Relaxed structures: Cu2ZnSnS4

In Cu2ZnSnS4, one Zn atom in 4 was replaced by Pd, Pt or Pb. All runs used one cell of 32 atoms, in which the atoms and the lattice relaxed.

Pd substituting for Zn in Cu2ZnSnS4 (I-42m), 1 in 4, spin-polarized, relaxed in r2SCAN:
{"group": "I-4m2", "cell": {"a": 7.664, "c": 21.636}, "sites": [["Cu", "16j", 0.248, 0.2515, 0.1245], ["Pd", "2a", 0, 0, 0], ["S", "8i", 0, 0.2432, 0.0682], ["S", "8i", 0, 0.244, 0.5657], ["S", "8i", 0, 0.2562, 0.3162], ["S", "8i", 0, 0.259, 0.8171], ["Sn", "4e", 0, 0, 0.2488], ["Sn", "4f", 0, 0.5, 0.0027], ["Zn", "2b", 0, 0, 0.5], ["Zn", "2c", 0, 0.5, 0.25], ["Zn", "2d", 0, 0.5, 0.75]]}

Pd substituting for Zn in Cu2ZnSnS4 (I-42m), 1 in 4, spin-polarized, relaxed in PBEsol:
{"group": "I-4m2", "cell": {"a": 7.613, "c": 21.445}, "sites": [["Cu", "16j", 0.2485, 0.251, 0.1246], ["Pd", "2a", 0, 0, 0], ["S", "8i", 0, 0.2392, 0.0687], ["S", "8i", 0, 0.2425, 0.5666], ["S", "8i", 0, 0.2584, 0.3175], ["S", "8i", 0, 0.2608, 0.8181], ["Sn", "4e", 0, 0, 0.249], ["Sn", "4f", 0, 0.5, 0.003], ["Zn", "2b", 0, 0, 0.5], ["Zn", "2c", 0, 0.5, 0.25], ["Zn", "2d", 0, 0.5, 0.75]]}

Pd substituting for Zn in Cu2ZnSnS4 (I-42m), 1 in 4, spin-polarized, relaxed in r2SCAN+rVV10:
{"group": "I-4m2", "cell": {"a": 7.632, "c": 21.537}, "sites": [["Cu", "16j", 0.2484, 0.2515, 0.1246], ["Pd", "2a", 0, 0, 0], ["S", "8i", 0, 0.2427, 0.0684], ["S", "8i", 0, 0.2436, 0.5659], ["S", "8i", 0, 0.2566, 0.3164], ["S", "8i", 0, 0.2595, 0.8173], ["Sn", "4e", 0, 0, 0.2487], ["Sn", "4f", 0, 0.5, 0.0028], ["Zn", "2b", 0, 0, 0.5], ["Zn", "2c", 0, 0.5, 0.25], ["Zn", "2d", 0, 0.5, 0.75]]}

Pt substituting for Zn in Cu2ZnSnS4 (I-42m), 1 in 4, spin-polarized, relaxed in r2SCAN:
{"group": "I-4m2", "cell": {"a": 7.666, "c": 21.616}, "sites": [["Cu", "16j", 0.2478, 0.251, 0.1245], ["Pt", "2a", 0, 0, 0], ["S", "8i", 0, 0.2399, 0.0676], ["S", "8i", 0, 0.2439, 0.5658], ["S", "8i", 0, 0.257, 0.3166], ["S", "8i", 0, 0.2587, 0.817], ["Sn", "4e", 0, 0, 0.2493], ["Sn", "4f", 0, 0.5, 0.0026], ["Zn", "2b", 0, 0, 0.5], ["Zn", "2c", 0, 0.5, 0.25], ["Zn", "2d", 0, 0.5, 0.75]]}

Pt substituting for Zn in Cu2ZnSnS4 (I-42m), 1 in 4, spin-polarized, relaxed in PBEsol:
{"group": "I-4m2", "cell": {"a": 7.624, "c": 21.406}, "sites": [["Cu", "16j", 0.2485, 0.2507, 0.1247], ["Pt", "2a", 0, 0, 0], ["S", "8i", 0, 0.2367, 0.0684], ["S", "8i", 0, 0.2424, 0.5666], ["S", "8i", 0, 0.2593, 0.3178], ["S", "8i", 0, 0.2606, 0.818], ["Sn", "4e", 0, 0, 0.2495], ["Sn", "4f", 0, 0.5, 0.003], ["Zn", "2b", 0, 0, 0.5], ["Zn", "2c", 0, 0.5, 0.25], ["Zn", "2d", 0, 0.5, 0.75]]}

Pt substituting for Zn in Cu2ZnSnS4 (I-42m), 1 in 4, spin-polarized, relaxed in r2SCAN+rVV10:
{"group": "I-4m2", "cell": {"a": 7.634, "c": 21.517}, "sites": [["Cu", "16j", 0.2483, 0.251, 0.1246], ["Pt", "2a", 0, 0, 0], ["S", "8i", 0, 0.2397, 0.0679], ["S", "8i", 0, 0.2436, 0.5659], ["S", "8i", 0, 0.2573, 0.3167], ["S", "8i", 0, 0.2592, 0.8172], ["Sn", "4e", 0, 0, 0.2492], ["Sn", "4f", 0, 0.5, 0.0027], ["Zn", "2b", 0, 0, 0.5], ["Zn", "2c", 0, 0.5, 0.25], ["Zn", "2d", 0, 0.5, 0.75]]}

Pb substituting for Zn in Cu2ZnSnS4 (I-42m), 1 in 4, relaxed in r2SCAN:
{"group": "I-4m2", "cell": {"a": 7.79, "c": 21.734}, "sites": [["Cu", "16j", 0.2375, 0.246, 0.6278], ["Pb", "2a", 0, 0, 0], ["S", "8i", 0, 0.2449, 0.5644], ["S", "8i", 0, 0.2488, 0.3122], ["S", "8i", 0, 0.2624, 0.8178], ["S", "8i", 0, 0.2738, 0.0804], ["Sn", "4e", 0, 0, 0.2447], ["Sn", "4f", 0, 0.5, 0.0041], ["Zn", "2b", 0, 0, 0.5], ["Zn", "2c", 0, 0.5, 0.25], ["Zn", "2d", 0, 0.5, 0.75]]}

Pb substituting for Zn in Cu2ZnSnS4 (I-42m), 1 in 4, relaxed in PBEsol:
{"group": "I-4m2", "cell": {"a": 7.735, "c": 21.558}, "sites": [["Cu", "16j", 0.238, 0.2462, 0.6279], ["Pb", "2a", 0, 0, 0], ["S", "8i", 0, 0.2425, 0.5657], ["S", "8i", 0, 0.2508, 0.3133], ["S", "8i", 0, 0.2642, 0.8187], ["S", "8i", 0, 0.2728, 0.0812], ["Sn", "4e", 0, 0, 0.2449], ["Sn", "4f", 0, 0.5, 0.0034], ["Zn", "2b", 0, 0, 0.5], ["Zn", "2c", 0, 0.5, 0.25], ["Zn", "2d", 0, 0.5, 0.75]]}

Pb substituting for Zn in Cu2ZnSnS4 (I-42m), 1 in 4, relaxed in r2SCAN+rVV10:
{"group": "I-4m2", "cell": {"a": 7.756, "c": 21.629}, "sites": [["Cu", "16j", 0.2369, 0.2458, 0.6278], ["Pb", "2a", 0, 0, 0], ["S", "8i", 0, 0.2446, 0.5645], ["S", "8i", 0, 0.2489, 0.3122], ["S", "8i", 0, 0.2631, 0.818], ["S", "8i", 0, 0.2735, 0.0808], ["Sn", "4e", 0, 0, 0.2444], ["Sn", "4f", 0, 0.5, 0.0042], ["Zn", "2b", 0, 0, 0.5], ["Zn", "2c", 0, 0.5, 0.25], ["Zn", "2d", 0, 0.5, 0.75]]}
